Relaxed structures: GaAlP2

Films of GaAlP2 with (11-20) faces were cut to different thicknesses. Each has the bulk's composition, and bare surfaces. Indices refer to the conventional cell of the ordered crystal (R3m). On the cubic axes of the simpler crystal in which Al and Ga aren't told apart, (11-20) is of the type {110}. The in-plane lattice was held at the bulk's, and all atoms relaxed.

The (11-20) surface of GaAlP2 (R3m), 3.9 Å film, relaxed in PBEsol (VASP):
8
Lattice="6.6808 0 0 -2.2268 6.2986 0 0 0 14.9285" pbc="T T F"
P 5.388 0.906 6.29
P 0.935 4.071 6.32
Al -0.928 3.005 7.236
Ga 1.286 6.19 7.198
Ga 2.399 3.04 7.73
Al -2.041 6.154 7.693
P 2.049 0.922 8.609
P 4.275 4.056 8.638

The (11-20) surface of GaAlP2 (R3m), 5.8 Å film, relaxed in PBEsol (VASP):
12
Lattice="6.6808 0 0 -2.2268 6.2986 0 0 0 16.8571" pbc="T T F"
P 5.57 0.78 6.3
P 1.128 3.933 6.298
Al -0.946 3.033 6.864
Ga 1.282 6.178 6.856
Al 6.48 0.146 8.429
P 2.068 0.893 8.429
Ga 2.036 3.275 8.429
P 4.296 4.054 8.429
Al -0.946 3.033 9.993
Ga 1.282 6.178 10.001
P 5.57 0.78 10.557
P 1.128 3.933 10.559

The (11-20) surface of GaAlP2 (R3m), 7.7 Å film, relaxed in PBEsol (VASP):
16
Lattice="6.6808 0 0 -2.2268 6.2986 0 0 0 18.7856" pbc="T T F"
P 5.564 0.783 6.273
P 1.135 3.932 6.301
Al -0.89 2.992 6.98
Ga 1.326 6.15 6.953
Al 6.555 0.086 8.296
Ga 2.118 3.223 8.328
P 2.115 0.86 8.469
P 4.346 4.018 8.491
P 5.46 0.869 10.295
P 1.001 4.009 10.317
Ga 3.232 0.074 10.458
Al 5.442 3.235 10.49
Ga 2.439 3.001 11.832
Al -2.003 6.141 11.806
P 2.248 0.783 12.484
P 4.451 3.932 12.512
